Relaxed structures: MgPt2In3

In MgPt2In3, one Pt atom in 8 (next to 5 In and 3 Mg) was replaced by Cu, Pd or Au. All runs used one cell of 24 atoms, in which the atoms and the lattice relaxed.

Cu substituting for Pt (next to 5 In and 3 Mg) in MgPt2In3 (R3m), 1 in 8, relaxed in PBE (VASP):
{"group": "R3m", "cell": {"a": 9.073, "c": 22.262}, "sites": [["Cu", "3a", 0, 0, 0.0005], ["In", "3a", 0, 0, 0.1246], ["In", "3a", 0, 0, 0.3731], ["In", "3a", 0, 0, 0.8797], ["In", "9b", 0.167, 0.334, 0.2108], ["In", "9b", 0.168, 0.3361, 0.459], ["In", "9b", 0.1694, 0.3388, 0.705], ["Mg", "3a", 0, 0, 0.625], ["Mg", "9b", 0.1693, 0.3387, 0.957], ["Pt", "3a", 0, 0, 0.4999], ["Pt", "9b", 0.1668, 0.3335, 0.8333], ["Pt", "9b", 0.1669, 0.3338, 0.334]]}

Pd substituting for Pt (next to 5 In and 3 Mg) in MgPt2In3 (R3m), 1 in 8, relaxed in PBE (VASP):
{"group": "R3m", "cell": {"a": 9.098, "c": 22.239}, "sites": [["In", "3a", 0, 0, 0.1222], ["In", "3a", 0, 0, 0.6275], ["In", "3a", 0, 0, 0.8743], ["In", "9b", 0.0004, 0.5002, 0.8741], ["In", "9b", 0.0006, 0.5003, 0.1226], ["In", "9b", 0.0007, 0.5003, 0.6281], ["Mg", "3a", 0, 0, 0.3755], ["Mg", "9b", 0.003, 0.5015, 0.376], ["Pd", "3a", 0, 0, 0.9992], ["Pt", "3a", 0, 0, 0.5001], ["Pt", "9b", 0.0001, 0.5001, 0.5002], ["Pt", "9b", 0.1667, 0.3334, 0.3327]]}

Au substituting for Pt (next to 5 In and 3 Mg) in MgPt2In3 (R3m), 1 in 8, relaxed in PBE (VASP):
{"group": "R3m", "cell": {"a": 9.111, "c": 22.361}, "sites": [["Au", "3a", 0, 0, 0.4993], ["In", "3a", 0, 0, 0.3741], ["In", "3a", 0, 0, 0.6281], ["In", "3a", 0, 0, 0.8729], ["In", "9b", 0.0014, 0.5007, 0.6261], ["In", "9b", 0.0069, 0.5035, 0.8736], ["In", "9b", 0.1673, 0.3346, 0.7108], ["Mg", "3a", 0, 0, 0.1237], ["Mg", "9b", 0.1703, 0.3406, 0.4565], ["Pt", "3a", 0, 0, 0], ["Pt", "9b", 0.0005, 0.5003, 0.5005], ["Pt", "9b", 0.1668, 0.3336, 0.3332]]}
